Mg3Pt2CuGa3 (P-62m)

This crystal was derived from Mg3Pt2PdGa3 (P-62m) by replacing Pd by Cu.

r2SCAN: meta-GGA DFT (our DFT code), gave the structure
PBEsol: plane-wave DFT (our DFT code), relaxed for itself

Computing times, on virtual CPUs of a shared AMD EPYC server
Method | k-points | One run
r2SCAN (our DFT code) | 6×6×9 | 79 s on 1 CPU
r2SCAN (VASP) | 6×6×9 | not given
PBEsol (our DFT code) | 6×6×9 | 49 s on 1 CPU
r2SCAN+SOC (our DFT code) | 6×6×9 | 89 s on 2 CPUs
HSE06 (our DFT code) | 6×6×9 | 70 s on 8 CPUs
One run is the wall time to compute the 9-atom cell from scratch, at fixed geometry with those k-points, plus any analysis of its bands, orbitals and charges, which differs between methods.

The density of states is a broadened average over interpolated bands, and can be 20% or more from the value at the Fermi level itself.

The crystal is hexagonal (P-62m). Its primitive cell in fractional coordinates:
a, b, c = 6.943, 6.943, 3.512 Å; α, β, γ = 90°, 90°, 120°
Mg 0.3978 0 0
Mg 0.6022 0.6022 0
Mg 0 0.3978 0
Ga 0.7378 0 0.5
Ga 0.2622 0.2622 0.5
Ga 0 0.7378 0.5
Cu 0 0 0
Pt 0.3333 0.6667 0.5
Pt 0.6667 0.3333 0.5

Method | Formation energy (eV/atom) | Volume per atom (Å³) | Density of states at E_F (states/eV per atom) | Highest phonon at Γ (cm⁻¹)
r2SCAN | −0.544 | 16.29 | 0.37 | n/a
PBEsol | −0.517 | 16.14 | 0.39 | 273

It has no band gap in r2SCAN. It has none in HSE06 either. With 7×7×12 k-points in place of 6×6×9, r2SCAN gives a density of states at E_F of 0.31 states/eV per atom. GAM in the program VASP has no result, as it relaxes the crystal to another structure. The hybrid HSEsol in our DFT code has no result, as it relaxes the crystal to another structure.

At 0 K, PBEsol finds it unstable against strain.